Relaxed structures: HfZr3O8

Biaxial strain was applied to HfZr3O8 in the (001) plane. Positive strain is tensile. The atoms and the rest of the lattice relaxed, so that the only stress is the imposed one.

HfZr3O8 (P-4m2), +0.5% biaxial strain in the (001) plane, relaxed in PBEsol (VASP):
{"group": "P-4m2", "cell": {"a": 3.596, "c": 10.309}, "sites": [["Hf", "1b", 0.5, 0.5, 0], ["O", "2g", 0, 0.5, 0.1478], ["O", "2g", 0, 0.5, 0.3987], ["O", "2g", 0, 0.5, 0.6495], ["O", "2g", 0, 0.5, 0.9007], ["Zr", "1c", 0.5, 0.5, 0.5], ["Zr", "2e", 0, 0, 0.2492]]}

HfZr3O8 (P-4m2), +1% biaxial strain in the (001) plane, relaxed in PBEsol (VASP):
{"group": "P-4m2", "cell": {"a": 3.614, "c": 10.289}, "sites": [["Hf", "1b", 0.5, 0.5, 0], ["O", "2g", 0, 0.5, 0.1482], ["O", "2g", 0, 0.5, 0.3991], ["O", "2g", 0, 0.5, 0.6499], ["O", "2g", 0, 0.5, 0.9011], ["Zr", "1c", 0.5, 0.5, 0.5], ["Zr", "2e", 0, 0, 0.2492]]}

HfZr3O8 (P-4m2), +1.5% biaxial strain in the (001) plane, other dimensions held, relaxed in PBEsol (VASP):
{"group": "P-4m2", "cell": {"a": 3.632, "c": 10.33}, "sites": [["Hf", "1b", 0.5, 0.5, 0], ["O", "2g", 0, 0.5, 0.1496], ["O", "2g", 0, 0.5, 0.4005], ["O", "2g", 0, 0.5, 0.6513], ["O", "2g", 0, 0.5, 0.9025], ["Zr", "1c", 0.5, 0.5, 0.5], ["Zr", "2e", 0, 0, 0.2492]]}
